Crystal record: Cd3ZnTe3S (Pmm2)

Cd3ZnTe3S was derived from Cd3ZnS4 (Pmm2; itself made from CdS by substitution) by replacing 75% of the S by Te in an ordered pattern.

Method
Structure relaxed by HSE06 in our DFT code. Also run on that structure: the hybrid DD-r2SCANH+SOC (our DFT code). Relaxed separately: r2SCAN (our DFT code) and the machine-learned potential MACE-MPA-0.

Computing times, on virtual CPUs of a shared AMD EPYC server
Method | k-points | One run
HSE06 (our DFT code) | 4×2×3 | 1.9 min on 1 CPU
r2SCAN (our DFT code) | 7×3×5 | 88 s on 1 CPU
rSCAN (VASP) | 7×3×5 | not given
TASK (VASP) | 7×3×5 | not given
DD-r2SCANH+SOC (our DFT code) | 4×2×3 | 3.7 min on 6 CPUs
MACE-MPA-0 | n/a | 1.3 s on 1 CPU
One run is the wall time to compute the 8-atom cell from scratch, at fixed geometry with those k-points, plus any analysis of its bands, orbitals and charges, which differs between methods. One run of DD-r2SCANH+SOC (our DFT code) leaves out the run for its permittivity. Semilocal runs correct the energies, forces and stresses of HSE06 (our DFT code) for a coarse k-mesh, and a single run's time leaves them out.

The formation energy's elemental references include the S8 molecule. DD-r2SCANH is a dielectric-dependent global hybrid on r2SCAN, whose share of exact exchange is 1/ε∞. By the cell's electronic permittivity in r2SCAN, 1/ε∞ is 13.6%. The HSE06 k-mesh is coarse, which can put its gap about 0.05 eV off.

Properties
Property | Method and value
Band gap (eV) | HSE06 gives 1.25, r2SCAN gives 0.85, DD-r2SCANH+SOC gives 1.41
Formation energy (eV/atom) | HSE06 gives −0.617, r2SCAN gives −0.595, MACE-MPA-0 gives −0.500
Volume per atom (Å³) | HSE06 gives 30.91, r2SCAN gives 30.71, MACE-MPA-0 gives 32.00
Bulk modulus (GPa) | MACE-MPA-0 gives 38
Harmonic-mean electron mass (m_e) | r2SCAN gives 0.108
Harmonic-mean hole mass (m_e) | r2SCAN gives 0.50
Shear modulus (GPa) | MACE-MPA-0 gives 15
Debye temperature from elasticity (K) | MACE-MPA-0 gives 178

In HSE06 the gap is nearly direct. PBEsol in our DFT code disagrees on the band gap, giving 0.36 eV.

Stability
At 0 K, HSE06 finds no imaginary vibration at the zone centre. Its HSE06 energy of mixing from Cd3ZnS4 and Cd3ZnTe4 in the Pmm2 structure is +38 meV/atom.

Structure
Orthorhombic, Pmm2 (No. 25), with a = 4.409 Å, b = 8.997 Å, c = 6.235 Å
S 1b (0, 1/2, 0.277)
Te 1a (0, 0, 0.235), 2h (1/2, 0.271, 0.737)
Zn 1d (1/2, 1/2, 0.467)
Cd 2g (0, 0.278, 0.017), 1c (1/2, 0, 0.513)

Zn has 2 S at 2.50 and 2 Te at 2.66 Å.